Relaxed structures: Mn2AlGe

In Mn2AlGe, every Ge atom was replaced by Si or Pb. Each began in the structure of Mn2AlGe, and the atoms and the lattice relaxed within its symmetry.

Mn2AlGe (I4mm), relaxed in OFR2 (VASP):
{"group": "I4mm", "cell": {"a": 2.732, "c": 14.147}, "sites": [["Al", "2a", 0, 0, 0.3871], ["Ge", "2a", 0, 0, 0.2075], ["Mn", "2a", 0, 0, 0.5924], ["Mn", "2a", 0, 0, 0.9998]]}

Mn2AlGe (I4mm), relaxed in HSE12s (our DFT code):
{"group": "I4mm", "cell": {"a": 2.764, "c": 13.748}, "sites": [["Al", "2a", 0, 0, 0.3904], ["Ge", "2a", 0, 0, 0.2049], ["Mn", "2a", 0, 0, 0.0017], ["Mn", "2a", 0, 0, 0.5899]]}

Mn2AlSi (I4mm), relaxed in PBEsol (our DFT code):
{"group": "I4mm", "cell": {"a": 2.683, "c": 14.029}, "sites": [["Al", "2a", 0, 0, 0.3831], ["Mn", "2a", 0, 0, 0.0017], ["Mn", "2a", 0, 0, 0.5971], ["Si", "2a", 0, 0, 0.205]]}

Mn2AlSi (I4mm), relaxed in OFR2 (VASP):
{"group": "I4mm", "cell": {"a": 2.693, "c": 13.958}, "sites": [["Al", "2a", 0, 0, 0.3835], ["Mn", "2a", 0, 0, 0.0016], ["Mn", "2a", 0, 0, 0.597], ["Si", "2a", 0, 0, 0.2048]]}

Mn2AlSi (I4mm), relaxed in HSE06 (our DFT code):
{"group": "I4mm", "cell": {"a": 2.703, "c": 13.747}, "sites": [["Al", "2a", 0, 0, 0.3849], ["Mn", "2a", 0, 0, 0.0032], ["Mn", "2a", 0, 0, 0.5952], ["Si", "2a", 0, 0, 0.2035]]}

Mn2AlPb (I4mm), relaxed in PBEsol (our DFT code):
{"group": "I4mm", "cell": {"a": 2.884, "c": 15.081}, "sites": [["Al", "2a", 0, 0, 0.3997], ["Mn", "2a", 0, 0, 0.5792], ["Mn", "2a", 0, 0, 0.9973], ["Pb", "2a", 0, 0, 0.2106]]}

Mn2AlPb (I4mm), relaxed in OFR2 (VASP):
{"group": "I4mm", "cell": {"a": 2.892, "c": 15.027}, "sites": [["Al", "2a", 0, 0, 0.4001], ["Mn", "2a", 0, 0, 0.5789], ["Mn", "2a", 0, 0, 0.9974], ["Pb", "2a", 0, 0, 0.2104]]}

Mn2AlPb (I4mm), relaxed in HSE12s (our DFT code):
{"group": "I4mm", "cell": {"a": 3.008, "c": 14.885}, "sites": [["Al", "2a", 0, 0, 0.4068], ["Mn", "2a", 0, 0, 0.577], ["Mn", "2a", 0, 0, 0.9945], ["Pb", "2a", 0, 0, 0.2085]]}

Mn2AlPb (I4mm), relaxed in HSE06 (our DFT code):
{"group": "I4mm", "cell": {"a": 2.922, "c": 14.719}, "sites": [["Al", "2a", 0, 0, 0.402], ["Mn", "2a", 0, 0, 0.5771], ["Mn", "2a", 0, 0, 0.9994], ["Pb", "2a", 0, 0, 0.2083]]}

Mn2AlPb (I4mm), relaxed in LDA (CP2K):
{"group": "I4mm", "cell": {"a": 2.837, "c": 14.907}, "sites": [["Al", "2a", 0, 0, 0.399], ["Mn", "2a", 0, 0, 0.5795], ["Mn", "2a", 0, 0, 0.9972], ["Pb", "2a", 0, 0, 0.2111]]}

Mn2AlPb (I4mm), held on the lattice of Mn2AlGe, relaxed in r2SCAN (our DFT code):
{"group": "I4mm", "cell": {"a": 2.743, "c": 14.152}, "sites": [["Al", "2a", 0, 0, 0.3957], ["Mn", "2a", 0, 0, 0.5816], ["Mn", "2a", 0, 0, 0.9956], ["Pb", "2a", 0, 0, 0.214]]}

Mn2AlPb (I4mm), held on the lattice of Mn2AlGe, relaxed in PBEsol (our DFT code):
{"group": "I4mm", "cell": {"a": 2.724, "c": 14.211}, "sites": [["Al", "2a", 0, 0, 0.395], ["Mn", "2a", 0, 0, 0.5821], ["Mn", "2a", 0, 0, 0.9954], ["Pb", "2a", 0, 0, 0.2144]]}

Mn2AlPb (I4mm), held on the lattice of Mn2AlGe, relaxed in OFR2 (VASP):
{"group": "I4mm", "cell": {"a": 2.732, "c": 14.147}, "sites": [["Al", "2a", 0, 0, 0.3952], ["Mn", "2a", 0, 0, 0.582], ["Mn", "2a", 0, 0, 0.9954], ["Pb", "2a", 0, 0, 0.2143]]}

Mn2AlPb (I4mm), held on the lattice of Mn2AlGe, relaxed in HSE06 (our DFT code):
{"group": "I4mm", "cell": {"a": 2.745, "c": 13.943}, "sites": [["Al", "2a", 0, 0, 0.3964], ["Mn", "2a", 0, 0, 0.581], ["Mn", "2a", 0, 0, 0.9964], ["Pb", "2a", 0, 0, 0.213]]}
